Relaxed structures: CdHg5S6

In CdHg5S6, one Cd atom in 4 was replaced by Ag or Bi. All runs used one cell of 48 atoms, in which the atoms and the lattice relaxed.

CdHg5S6 (P1), relaxed in r2SCAN+D3(BJ):
48
Lattice="7.6284 2.1062 7.0757 -2.3388 -8.4333 6.5827 2.341 -8.432 -6.5802" pbc="T T T"
S 3.084 -9.393 -4.273
Cd 1.171 -12.02 -3.29
Cd 1.171 -7.803 -3.29
S 5.601 -8.441 -1.412
Hg 3.762 -9.918 -1.093
Hg 3.762 -5.702 -1.094
S 2.001 -11.493 -0.983
S 2.001 -7.276 -0.983
S 2 -3.06 -0.984
Hg 0.002 -13.956 0.001
Hg 0.001 -9.74 0.001
Hg 0.001 -5.524 0
Hg 0 -1.307 -0.001
S 7.97 -9.386 1.48
S 7.969 -5.17 1.479
Hg 6.209 -7.811 1.59
Hg 6.208 -3.594 1.589
S 4.372 -10.549 1.914
S 4.371 -6.333 1.913
S 4.371 -2.117 1.913
Hg 2.562 -12.066 2.188
Hg 2.561 -7.85 2.188
Hg 2.561 -3.634 2.187
S 0.745 -13.61 2.309
S 0.744 -9.394 2.309
S 0.743 -5.178 2.308
Cd -1.169 -12.02 3.292
Cd -1.169 -7.804 3.291
S 6.887 -11.504 4.769
S 6.886 -7.288 4.769
S 6.886 -3.072 4.768
Hg 5.07 -14.176 4.891
Hg 5.07 -9.96 4.89
Hg 5.069 -5.743 4.89
Hg 5.069 -1.527 4.889
S 3.261 -12.658 5.17
S 3.261 -8.442 5.169
S 3.26 -4.225 5.168
Hg 1.422 -9.919 5.488
Hg 1.422 -5.702 5.488
S -0.339 -7.277 5.598
S 5.63 -9.387 8.061
S 5.629 -5.17 8.06
Hg 3.869 -7.811 8.171
Hg 3.868 -3.595 8.17
S 2.031 -6.334 8.495
Hg 0.221 -7.851 8.769
S 4.546 -7.288 11.35

CdHg5S6 (P1), relaxed in rVV10:
48
Lattice="7.7165 2.1332 7.1445 -2.4158 -8.5501 6.7032 2.4195 -8.5468 -6.6977" pbc="T T T"
S 3.171 -9.536 -4.34
Cd 1.211 -12.191 -3.347
Cd 1.21 -7.917 -3.349
S 5.698 -8.535 -1.461
Hg 3.828 -10.051 -1.117
Hg 3.827 -5.777 -1.118
S 2.041 -11.673 -1.001
S 2.04 -7.399 -1.002
S 2.039 -3.125 -1.003
Hg 0.003 -14.147 0.003
Hg 0.002 -9.873 0.002
Hg 0.001 -5.598 0
Hg 0 -1.324 -0.001
S 8.096 -5.265 1.45
Hg 6.311 -7.916 1.567
Hg 6.31 -3.642 1.565
S 4.443 -10.673 1.919
S 4.442 -6.399 1.918
S 4.441 -2.124 1.917
Hg 2.596 -12.218 2.233
Hg 2.595 -7.944 2.231
Hg 2.594 -3.669 2.23
S 0.754 -13.811 2.361
S 0.753 -9.537 2.36
S 0.752 -5.263 2.359
Cd -1.207 -12.193 3.353
Cd -1.207 -7.919 3.352
S 6.967 -11.678 4.79
S 6.966 -7.403 4.789
S 6.965 -3.129 4.787
Hg 5.126 -14.357 4.92
Hg 5.126 -10.083 4.919
Hg 5.125 -5.809 4.917
Hg 5.124 -1.534 4.916
S 3.282 -12.811 5.241
S 3.281 -8.537 5.24
S 3.28 -4.262 5.238
Hg 1.41 -10.053 5.583
Hg 1.409 -5.779 5.582
S -0.377 -7.4 5.698
S 5.678 -0.992 8.149
S 5.68 -9.541 8.151
S 5.679 -5.266 8.15
Hg 3.893 -7.917 8.267
Hg 3.893 -3.643 8.266
S 2.024 -6.4 8.618
Hg 0.178 -7.945 8.932
S 4.549 -7.405 11.489

CdHg5S6 (P1), relaxed in r2SCAN+D4:
48
Lattice="7.6475 2.1196 7.1064 -2.3344 -8.4878 6.6003 2.337 -8.4866 -6.5979" pbc="T T T"
S 3.083 -9.442 -4.291
Cd 1.169 -12.098 -3.298
Cd 1.169 -7.854 -3.299
S 5.607 -8.512 -1.41
Hg 3.769 -9.992 -1.105
Hg 3.769 -5.748 -1.106
S 1.999 -11.554 -0.993
S 1.999 -7.311 -0.994
S 1.998 -3.067 -0.994
Hg 0.002 -14.036 0.001
Hg 0.001 -9.792 0.001
Hg 0.001 -5.549 0
Hg 0 -1.305 -0.001
S 7.987 -9.434 1.503
S 7.986 -5.191 1.502
Hg 6.217 -7.871 1.615
Hg 6.216 -3.627 1.614
S 4.381 -10.634 1.924
S 4.381 -6.39 1.924
S 4.38 -2.146 1.923
Hg 2.569 -12.149 2.186
Hg 2.569 -7.905 2.185
Hg 2.568 -3.662 2.185
S 0.748 -13.686 2.309
S 0.748 -9.443 2.308
S 0.747 -5.199 2.308
Cd -1.166 -12.098 3.301
Cd -1.167 -7.855 3.3
S 6.903 -11.567 4.8
S 6.902 -7.323 4.799
S 6.901 -3.079 4.799
Hg 5.082 -14.272 4.924
Hg 5.082 -10.028 4.923
Hg 5.081 -5.785 4.923
Hg 5.08 -1.541 4.922
S 3.272 -12.756 5.19
S 3.271 -8.512 5.189
S 3.27 -4.269 5.188
Hg 1.434 -9.992 5.494
Hg 1.433 -5.749 5.493
S -0.337 -7.311 5.606
S 5.651 -9.435 8.102
S 5.65 -5.191 8.101
Hg 3.881 -7.872 8.214
Hg 3.881 -3.628 8.213
S 2.045 -6.391 8.523
Hg 0.233 -7.906 8.784
S 4.566 -7.324 11.398

Ag substituting for Cd in CdHg5S6 (P1), 1 in 4, spin-polarized, relaxed in r2SCAN+D3(BJ):
48
Lattice="7.6295 2.0911 7.0539 -2.3499 -8.3721 6.5733 2.3525 -8.3716 -6.5716" pbc="T T T"
S 3.059 -9.261 -4.253
Cd 1.177 -11.9 -3.285
Ag 1.177 -7.607 -3.287
S 5.619 -8.389 -1.421
Hg 3.753 -9.838 -1.097
Hg 3.766 -5.715 -1.093
S 1.996 -11.425 -0.973
S 2.011 -7.302 -0.999
S 2.014 -3.046 -0.977
Hg 0.006 -5.487 0
Hg 0.027 -1.29 0.008
S 7.966 -5.21 1.481
Hg 6.226 -7.748 1.578
Hg 6.213 -3.62 1.578
S 4.358 -10.467 1.915
S 4.363 -6.292 1.9
S 4.4 -2.101 1.901
Hg 2.546 -11.986 2.192
Hg 2.547 -7.804 2.161
Hg 2.562 -3.584 2.185
S 0.733 -13.545 2.315
S 0.727 -9.343 2.301
S 0.749 -5.134 2.302
Cd -1.168 -11.945 3.287
S 6.926 -7.162 4.731
S 6.907 -3.076 4.74
S 6.884 -11.427 4.754
Hg 5.07 -14.085 4.889
Hg 5.078 -9.87 4.865
Hg 5.064 -5.684 4.87
Hg 5.09 -1.522 4.87
S 3.242 -12.585 5.16
S 3.263 -8.361 5.15
S 3.251 -4.171 5.154
Hg 1.43 -9.844 5.482
Hg 1.411 -5.645 5.48
S -0.34 -7.231 5.59
Hg 7.601 -7.576 7.042
Hg 7.628 -11.773 7.057
S 5.63 -9.334 8.03
S 5.621 -5.129 8.037
S 5.627 -0.966 8.031
Hg 3.872 -7.753 8.143
Hg 3.857 -3.555 8.148
S 2.038 -6.276 8.482
Hg 0.221 -7.786 8.759
Cd 6.451 -5.657 10.341
S 4.543 -7.25 11.328

Ag substituting for Cd in CdHg5S6 (P1), 1 in 4, spin-polarized, relaxed in rVV10:
48
Lattice="7.7223 2.1207 7.1272 -2.4274 -8.4899 6.6943 2.4296 -8.4893 -6.6926" pbc="T T T"
S 3.148 -9.411 -4.329
Cd 1.216 -12.073 -3.346
Ag 1.216 -7.724 -3.347
S 5.718 -8.484 -1.47
Hg 3.819 -9.972 -1.122
Hg 3.831 -5.785 -1.117
S 2.036 -11.605 -0.996
S 2.05 -7.417 -1.02
S 2.052 -3.114 -1.001
Hg 0.008 -5.564 -0.001
Hg 0.024 -1.306 0.005
S 8.098 -5.295 1.455
Hg 6.331 -7.852 1.557
Hg 6.316 -3.662 1.553
S 4.431 -10.593 1.917
S 4.437 -6.357 1.909
S 4.467 -2.107 1.903
Hg 2.582 -12.142 2.234
Hg 2.583 -7.897 2.203
Hg 2.592 -3.617 2.227
S 0.745 -13.751 2.363
S 0.739 -9.485 2.352
S 0.757 -5.22 2.351
Cd -1.208 -12.131 3.347
S 6.968 -11.599 4.777
S 7.006 -7.282 4.76
S 6.987 -3.137 4.763
Hg 5.129 -14.266 4.922
Hg 5.137 -9.992 4.896
Hg 5.117 -5.756 4.902
Hg 5.147 -1.53 4.902
S 3.265 -12.736 5.227
S 3.283 -8.46 5.222
S 3.27 -4.211 5.225
Hg 1.417 -9.984 5.574
Hg 1.399 -5.725 5.575
S -0.379 -7.356 5.69
Hg 7.718 -11.936 7.13
Hg 7.698 -7.68 7.119
S 5.683 -9.489 8.126
S 5.674 -5.225 8.132
S 5.68 -0.999 8.127
Hg 3.899 -7.86 8.245
Hg 3.884 -3.603 8.248
S 2.032 -6.346 8.606
Hg 0.182 -7.887 8.92
Cd 6.506 -5.741 10.474
S 4.549 -7.364 11.471

Ag substituting for Cd in CdHg5S6 (P1), 1 in 4, spin-polarized, relaxed in r2SCAN+D4:
48
Lattice="7.6466 2.104 7.0851 -2.3457 -8.4254 6.5927 2.3483 -8.4243 -6.5902" pbc="T T T"
S 3.056 -9.302 -4.272
Cd 1.174 -11.976 -3.294
Ag 1.175 -7.648 -3.296
S 5.624 -8.459 -1.419
Hg 3.759 -9.909 -1.111
Hg 3.773 -5.764 -1.104
S 1.994 -11.484 -0.984
S 2.01 -7.338 -1.009
S 2.012 -3.051 -0.988
Hg 0.007 -5.51 0
Hg 0.028 -1.287 0.009
S 7.995 -9.384 1.484
S 7.98 -5.233 1.503
Hg 6.234 -7.806 1.605
Hg 6.22 -3.654 1.602
S 4.365 -10.55 1.927
S 4.372 -6.35 1.911
S 4.409 -2.132 1.912
Hg 2.552 -12.067 2.189
Hg 2.555 -7.859 2.16
Hg 2.571 -3.614 2.183
S 0.735 -13.619 2.316
S 0.73 -9.39 2.3
S 0.753 -5.155 2.3
Cd -1.166 -12.017 3.298
S 6.898 -11.488 4.787
S 6.94 -7.192 4.763
S 6.923 -3.083 4.772
Hg 5.08 -14.181 4.923
Hg 5.087 -9.939 4.9
Hg 5.073 -5.724 4.906
Hg 5.1 -1.538 4.904
S 3.251 -12.683 5.181
S 3.273 -8.43 5.172
S 3.259 -4.214 5.175
Hg 1.44 -9.916 5.49
Hg 1.42 -5.689 5.486
S -0.339 -7.264 5.598
Hg 7.644 -11.836 7.089
Hg 7.618 -7.613 7.073
S 5.649 -9.381 8.073
S 5.641 -5.148 8.08
Hg 3.883 -7.812 8.187
Hg 3.867 -3.587 8.193
S 2.051 -6.332 8.511
Hg 0.233 -7.839 8.775
Cd 6.469 -5.693 10.381
S 4.562 -7.285 11.38

Bi substituting for Cd in CdHg5S6 (P1), 1 in 4, relaxed in r2SCAN+D3(BJ):
48
Lattice="7.7531 2.073 7.1421 -2.3055 -8.3236 6.574 2.316 -8.3215 -6.5675" pbc="T T T"
S 3.054 -9.196 -4.226
S 5.649 -8.325 -1.353
S 1.988 -11.356 -0.953
Hg 3.805 -9.812 -1.002
Hg 3.822 -5.657 -0.961
S 1.991 -3.011 -0.933
S 2.101 -7.268 -0.697
Hg 0.016 -13.797 -0.011
Hg 0.028 -9.723 0.033
S 7.947 -5.187 1.279
Hg 6.243 -3.535 1.52
Hg 6.276 -7.733 1.604
S 4.439 -10.405 1.941
S 4.445 -6.248 2.028
S 4.404 -2.057 1.96
Hg 2.61 -3.603 2.244
S 0.711 -13.45 2.336
Hg 2.628 -11.958 2.258
Hg 2.604 -7.768 2.265
S 0.755 -5.11 2.325
S 0.757 -9.301 2.375
Cd -1.134 -11.744 3.293
Cd 8.916 -9.772 3.857
Bi 8.907 -5.383 3.851
S 7.003 -11.366 4.81
S 7.037 -7.117 4.82
S 7.052 -3.045 4.789
Hg 5.151 -14.001 4.881
Hg 5.139 -9.871 4.913
Hg 5.093 -5.679 4.908
Hg 5.158 -1.535 4.907
S 3.298 -12.478 5.111
S 3.361 -8.317 5.224
S 3.29 -4.134 5.203
Hg 1.469 -9.756 5.544
Hg 1.451 -5.626 5.521
S -0.318 -7.204 5.619
Hg 7.743 -3.397 7.144
Hg 7.737 0.687 7.124
S 5.776 -9.283 8.089
S 5.773 -5.114 8.091
S 5.773 -0.959 8.094
Hg 4.021 -7.677 8.175
Hg 3.974 -3.563 8.188
S 2.159 -6.211 8.501
Hg 0.385 -7.784 8.805
Cd 6.599 -5.612 10.426
S 4.688 -7.213 11.359

Bi substituting for Cd in CdHg5S6 (P1), 1 in 4, relaxed in rVV10:
48
Lattice="7.841 2.1128 7.2236 -2.3799 -8.4577 6.694 2.3819 -8.4572 -6.6926" pbc="T T T"
S 3.119 -9.363 -4.299
Bi 1.195 -7.592 -3.355
Cd 1.193 -12.038 -3.346
S 5.738 -8.442 -1.409
S 2.022 -11.566 -0.97
Hg 3.864 -9.971 -1.026
Hg 3.882 -5.73 -0.984
S 2.023 -3.084 -0.956
S 2.143 -7.396 -0.72
Hg 0.026 -9.864 0.034
S 8.059 -5.28 1.245
Hg 6.335 -3.585 1.501
Hg 6.369 -7.858 1.582
S 4.505 -10.546 1.946
S 4.513 -6.323 2.033
S 4.469 -2.066 1.971
Hg 2.645 -12.129 2.297
Hg 2.635 -7.873 2.309
Hg 2.647 -3.652 2.291
S 0.697 -13.691 2.379
S 0.769 -9.465 2.425
S 0.766 -5.204 2.386
Cd -1.179 -11.958 3.352
S 7.078 -11.553 4.827
S 7.124 -7.252 4.845
S 7.137 -3.112 4.829
Hg 5.197 -14.204 4.914
Hg 5.192 -10.005 4.938
Hg 5.149 -5.761 4.945
Hg 5.212 -1.549 4.929
S 3.312 -12.646 5.177
S 3.377 -8.424 5.292
S 3.312 -4.181 5.282
Hg 1.45 -9.907 5.635
Hg 1.436 -5.712 5.623
S -0.359 -7.343 5.717
Hg 7.84 -11.906 7.201
Hg 7.834 -3.443 7.237
Hg 7.82 0.706 7.196
S 5.82 -9.445 8.195
S 5.825 -5.217 8.192
S 5.831 -0.993 8.193
Hg 4.032 -7.799 8.277
Hg 4.004 -3.611 8.293
S 2.14 -6.287 8.624
Hg 0.323 -7.876 8.977
Cd 6.647 -5.713 10.567
S 4.685 -7.337 11.501

Bi substituting for Cd in CdHg5S6 (P1), 1 in 4, relaxed in r2SCAN+D4:
48
Lattice="7.7712 2.0864 7.1749 -2.3016 -8.3778 6.5942 2.3134 -8.3767 -6.5886" pbc="T T T"
S 3.056 -9.241 -4.25
S 5.659 -8.4 -1.351
S 1.986 -11.414 -0.966
Hg 3.813 -9.884 -1.016
Hg 3.835 -5.707 -0.97
S 1.989 -3.016 -0.947
S 2.106 -7.305 -0.706
Hg 0.016 -13.883 -0.013
Hg 0.032 -9.784 0.032
S 7.958 -5.208 1.301
Hg 6.246 -3.57 1.541
Hg 6.287 -7.792 1.631
S 4.446 -10.494 1.952
S 4.456 -6.307 2.04
S 4.413 -2.087 1.97
Hg 2.614 -3.627 2.243
S 0.713 -13.529 2.334
Hg 2.633 -12.046 2.255
Hg 2.613 -7.823 2.261
S 0.758 -5.13 2.324
S 0.761 -9.347 2.374
Cd -1.13 -11.825 3.302
Cd 8.933 -9.836 3.878
Bi 8.922 -5.417 3.876
S 7.019 -11.426 4.842
S 7.071 -3.057 4.823
Hg 5.164 -14.097 4.916
Hg 5.151 -9.939 4.948
S 7.051 -7.144 4.855
Hg 5.1 -5.719 4.944
Hg 5.171 -1.555 4.944
S 3.31 -12.579 5.128
S 3.371 -8.388 5.247
S 3.294 -4.176 5.222
Hg 1.48 -9.828 5.55
Hg 1.459 -5.671 5.527
S -0.317 -7.237 5.626
Hg 7.761 -3.412 7.177
Hg 7.756 0.697 7.157
S 5.798 -9.328 8.134
S 5.791 -5.133 8.136
S 5.793 -0.95 8.138
Hg 4.036 -7.735 8.221
Hg 3.983 -3.596 8.235
S 2.175 -6.27 8.531
Hg 0.399 -7.839 8.82
Cd 6.619 -5.65 10.468
S 4.706 -7.245 11.414
